Crystal record: Mg2ZrIn5 (C222)

This crystal was modelled from MgZr3 (I4/mmm) by replacing 83.3% of the Zr by In in an ordered pattern.

We optimised the atoms and lattice with plane-wave r2SCAN in our DFT code, keeping the symmetry. For comparison we relaxed it with PBEsol (our DFT code), the machine-learned potential MACE-MPA-0 and vdW-DF2 (VASP).

Computing times, on virtual CPUs of a shared AMD EPYC server
Method | k-points | One run
r2SCAN (our DFT code) | 10×10×8 | 4.2 min on 2 CPUs
PBEsol (our DFT code) | 10×10×8 | 3.2 min on 1 CPU
vdW-DF2 (VASP) | 10×10×8 | not given
r2SCAN+SOC (our DFT code) | 10×10×8 | 7.6 min on 4 CPUs
MACE-MPA-0 | n/a | under 1 s on 1 CPU
One run is the wall time to compute the 8-atom cell from scratch, at fixed geometry with those k-points, plus any analysis of its bands, orbitals and charges, which differs between methods.

vdW-DF2 is the second nonlocal van der Waals functional, made for molecules. The density of states is a broadened average over interpolated bands, and can be 20% or more from the value at the Fermi level itself. The k-mesh alone changes the proportions of a cell here by 1.3%, so axial ratios and single lattice constants are uncertain by about that much.

The crystal is orthorhombic (C222). Its primitive cell in extended XYZ format, in Å:
8
Lattice="-2.1854 2.1854 -4.8694 2.1854 -2.1854 -4.8694 -4.3908 -4.3908 0" pbc="T T T"
Mg -4.24 -4.24 0
Mg -2.346 -2.346 -4.869
In -0.26 -0.26 -4.869
In -1.935 -1.935 0
In -2.2 -4.386 -2.435
In -2.19 -0.005 -2.435
In -4.386 -2.2 -2.435
Zr -0.005 -2.19 -2.435

Formation energy (eV/atom): r2SCAN gives −0.143, PBEsol gives −0.126, MACE-MPA-0 gives −0.089, vdW-DF2 gives 0.010
Volume per atom (Å³): r2SCAN gives 23.36, PBEsol gives 22.84, MACE-MPA-0 gives 23.52, vdW-DF2 gives 26.48
Density of states within 0.4 eV of E_F (states/eV per atom): r2SCAN gives 0.44, PBEsol gives 0.50, vdW-DF2 gives 0.58

It has no band gap in r2SCAN, and the states at the Fermi level are mainly In p and Zr d.

At 0 K, r2SCAN finds a vibration that is very soft or unstable.